Relaxed structures: GaAlBAs3

Films of GaAlBAs3 were cut with (010) or (100) faces. Each has the bulk's composition, and bare surfaces. Indices refer to the conventional cell of the ordered crystal (Imm2). On the tetragonal axes of the simpler crystal in which Al and Ga aren't told apart, (010) is of the type {100} and (100) is of the type {100}. The in-plane lattice was held at the bulk's, and all atoms relaxed.

The (010) surface of GaAlBAs3 (Imm2), 11.3 Å film, relaxed in HSE06:
36
Lattice="3.7636 0 0 0 16.5429 0 0 0 22.4272" pbc="T T F"
As 0 4.314 6.14
As 0 9.159 6.297
As 0 15.585 6.523
Ga 1.882 3.034 6.847
Al 1.882 14.211 6.93
B 1.882 8.398 7.098
Ga 0 10.699 8.24
As 1.882 12.22 8.242
Al 0 5.519 8.289
B 0 0.011 8.417
As 1.882 1.152 8.369
As 1.882 7.022 8.612
Al 1.882 13.804 10.178
As 0 15.373 10.192
Ga 1.882 2.625 10.316
As 0 4.118 10.287
As 0 9.323 10.282
B 1.882 8.184 10.394
B 0 16.455 12.033
As 1.882 1.051 12.146
Ga 0 10.896 12.111
As 1.882 12.39 12.14
Al 0 5.532 12.249
As 1.882 7.102 12.235
As 0 15.293 13.816
B 1.882 8.282 14.01
As 0 9.423 14.058
Al 1.882 13.79 14.138
Ga 1.882 2.427 14.187
As 0 3.949 14.185
B 0 0.127 15.329
Al 0 5.94 15.497
Ga 0 11.305 15.58
As 1.882 7.313 15.905
As 1.882 0.888 16.13
As 1.882 12.585 16.288

The (010) surface of GaAlBAs3 (Imm2), 11.3 Å film, relaxed in PBEsol:
36
Lattice="3.7536 0 0 0 16.4984 0 0 0 22.4272" pbc="T T F"
As 0 4.317 6.146
As 0 9.123 6.296
As 0 15.559 6.538
Ga 1.877 3.051 6.882
Al 1.877 14.177 6.971
B 1.877 8.38 7.111
As 1.877 12.152 8.233
Al 0 5.508 8.299
Ga 0 10.633 8.254
B 0 0.023 8.425
As 1.877 1.156 8.376
As 1.877 7.013 8.627
Al 1.877 13.757 10.153
As 0 15.334 10.18
Ga 1.877 2.625 10.322
As 0 4.113 10.297
As 0 9.284 10.297
B 1.877 8.156 10.411
B 0 16.405 12.016
As 1.877 1.035 12.13
Ga 0 10.874 12.105
As 1.877 12.362 12.13
As 1.877 7.084 12.247
Al 0 5.507 12.274
As 0 15.262 13.801
B 1.877 8.273 14.002
As 0 9.405 14.051
Al 1.877 13.758 14.128
Ga 1.877 2.383 14.173
As 0 3.903 14.194
B 0 0.131 15.316
Al 0 5.928 15.456
Ga 0 11.3 15.546
As 1.877 7.31 15.889
As 1.877 0.874 16.131
As 1.877 12.567 16.282

The (010) surface of GaAlBAs3 (Imm2), 11.3 Å film, relaxed in r2SCAN:
36
Lattice="3.7676 0 0 0 16.5125 0 0 0 22.4272" pbc="T T F"
As 0 4.301 6.146
As 0 9.157 6.3
As 0 15.549 6.512
Ga 1.884 3.031 6.843
Al 1.884 14.179 6.908
B 1.884 8.385 7.093
Ga 0 10.686 8.242
As 1.884 12.199 8.236
Al 0 5.506 8.293
B 0 0.008 8.411
As 1.884 1.158 8.366
As 1.884 7.005 8.602
Al 1.884 13.774 10.178
As 0 15.337 10.194
Ga 1.884 2.62 10.314
As 0 4.105 10.289
As 0 9.316 10.281
B 1.884 8.169 10.391
B 0 16.425 12.036
As 1.884 1.06 12.146
Ga 0 10.876 12.113
As 1.884 12.361 12.138
Al 0 5.517 12.249
As 1.884 7.081 12.234
As 0 15.261 13.825
B 1.884 8.264 14.016
As 0 9.414 14.062
Al 1.884 13.762 14.134
Ga 1.884 2.429 14.185
As 0 3.943 14.191
B 0 0.129 15.334
Al 0 5.923 15.519
Ga 0 11.287 15.584
As 1.884 7.293 15.916
As 1.884 0.901 16.127
As 1.884 12.558 16.281

The (100) surface of GaAlBAs3 (Imm2), 11.3 Å film, relaxed in HSE06:
36
Lattice="16.5429 0 0 0 3.7785 0 0 0 22.3839" pbc="T T F"
As 12.232 0 6.119
As 7.396 0 6.283
As 0.95 0 6.535
Al 13.499 1.889 6.83
Ga 2.329 1.889 6.928
B 8.145 1.889 7.086
Al 5.832 0 8.198
As 4.321 1.889 8.238
Ga 11.022 0 8.269
B 16.534 0 8.423
As 15.392 1.889 8.356
As 9.533 1.889 8.581
As 1.173 0 10.186
As 7.228 0 10.241
Ga 2.718 1.889 10.166
As 12.429 0 10.274
Al 13.914 1.889 10.311
B 8.374 1.889 10.359
B 0.102 0 12.025
Al 5.643 0 12.073
As 4.158 1.889 12.11
As 15.499 1.889 12.143
Ga 10.99 0 12.218
As 9.444 1.889 12.198
As 1.262 0 13.802
As 7.12 0 14.028
B 8.263 1.889 13.961
As 12.592 0 14.146
Ga 2.751 1.889 14.115
Al 14.104 1.889 14.186
B 16.416 0 15.298
Ga 10.601 0 15.456
Al 5.227 0 15.554
As 9.222 1.889 15.849
As 15.667 1.889 16.101
As 3.961 1.889 16.265

The (100) surface of GaAlBAs3 (Imm2), 11.3 Å film, relaxed in PBEsol:
36
Lattice="16.4984 0 0 0 3.7709 0 0 0 22.3839" pbc="T T F"
As 12.166 0 6.133
As 7.392 0 6.271
As 0.948 0 6.558
Al 13.429 1.885 6.873
Ga 2.322 1.885 6.977
B 8.114 1.885 7.095
Al 5.854 0 8.205
As 4.336 1.885 8.243
Ga 10.98 0 8.281
B 16.487 0 8.435
As 15.354 1.885 8.359
As 9.495 1.885 8.591
Ga 2.717 1.885 10.145
As 1.176 0 10.179
As 7.228 0 10.254
As 12.38 0 10.28
Al 13.871 1.885 10.315
B 8.362 1.885 10.373
B 0.113 0 12.011
Al 5.622 0 12.069
As 4.13 1.885 12.104
As 15.477 1.885 12.13
Ga 10.967 0 12.239
As 9.425 1.885 12.205
As 1.246 0 13.793
B 8.238 1.885 13.949
As 7.105 0 14.025
As 12.585 0 14.141
Ga 2.731 1.885 14.103
Al 14.104 1.885 14.179
B 16.363 0 15.288
Ga 10.572 0 15.407
Al 5.18 0 15.511
As 9.197 1.885 15.826
As 15.641 1.885 16.113
As 3.916 1.885 16.251

The (100) surface of GaAlBAs3 (Imm2), 11.3 Å film, relaxed in r2SCAN:
36
Lattice="16.5125 0 0 0 3.784 0 0 0 22.3839" pbc="T T F"
As 12.199 0 6.131
As 7.381 0 6.285
As 0.96 0 6.531
Al 13.464 1.892 6.822
Ga 2.326 1.892 6.928
B 8.138 1.892 7.082
Al 5.817 0 8.197
As 4.312 1.892 8.236
Ga 11.003 0 8.281
B 16.506 0 8.418
As 15.354 1.892 8.35
As 9.525 1.892 8.576
As 1.18 0 10.184
As 7.208 0 10.241
Ga 2.714 1.892 10.162
As 12.406 0 10.281
Al 13.885 1.892 10.311
B 8.362 1.892 10.358
B 0.106 0 12.026
Al 5.629 0 12.073
As 4.15 1.892 12.103
As 15.465 1.892 12.143
Ga 10.97 0 12.222
As 9.436 1.892 12.2
As 1.268 0 13.808
As 7.097 0 14.034
B 8.249 1.892 13.966
As 12.568 0 14.148
Ga 2.747 1.892 14.103
Al 14.074 1.892 14.187
B 16.394 0 15.302
Ga 10.582 0 15.456
Al 5.208 0 15.562
As 9.216 1.892 15.853
As 15.638 1.892 16.099
As 3.942 1.892 16.253
